Trigonal NaLi5Se6 from first principles

This crystal was derived from LiO (P-6m2) by replacing 16.7% of the Li by Na in an ordered pattern, then replacing O by Se.

We optimised the atoms and lattice with plane-wave r2SCAN in VASP, keeping the symmetry. For comparison we relaxed it with PBEsol (Quantum ESPRESSO) and the machine-learned potential SevenNet-0.

Computing times, on virtual CPUs of a shared Intel Xeon server
Method | k-points | One run
r2SCAN (VASP) | 6×6×6 | not given
PBEsol (Quantum ESPRESSO) | 6×6×6 | 2.4 min on 4 CPUs
r2SCAN+D3(BJ) (VASP) | 6×6×6 | not given
MVS (VASP) | 6×6×6 | not given
HSE06 (VASP) | 3×3×3 | not given
SevenNet-0 | n/a | under 1 s on 1 CPU
One run is the wall time to compute the 12-atom cell from scratch, at fixed geometry with those k-points, plus any analysis of its bands, orbitals and charges, which differs between methods.

The density of states is a broadened average over interpolated bands, and can be 20% or more from the value at the Fermi level itself.

data_NaLi5Se6
_symmetry_space_group_name_H-M 'R32'
_symmetry_Int_Tables_number 155
_cell_length_a 7.202
_cell_length_b 7.202
_cell_length_c 16.206
_cell_angle_alpha 90
_cell_angle_beta 90
_cell_angle_gamma 120
loop_
_atom_site_label
_atom_site_fract_x
_atom_site_fract_y
_atom_site_fract_z
Na1 0 0 0
Li1 0 0 0.3342
Li2 0 0.3388 0.5
Se1 0.0011 0.6524 0.0849

At 0 K, SevenNet-0 finds no imaginary vibration at the zone centre.

Property | Method and value
Formation energy (eV/atom) | r2SCAN gives −0.996, PBEsol gives −0.864, SevenNet-0 gives −0.885
Volume per atom (Å³) | r2SCAN gives 20.22, PBEsol gives 19.89, SevenNet-0 gives 20.60
Bulk modulus (GPa) | SevenNet-0 gives 23
Density of states within 0.4 eV of E_F (states/eV per atom) | r2SCAN gives 0.32, PBEsol gives 0.32

It has no band gap in r2SCAN, and the states at the Fermi level are mainly Se p.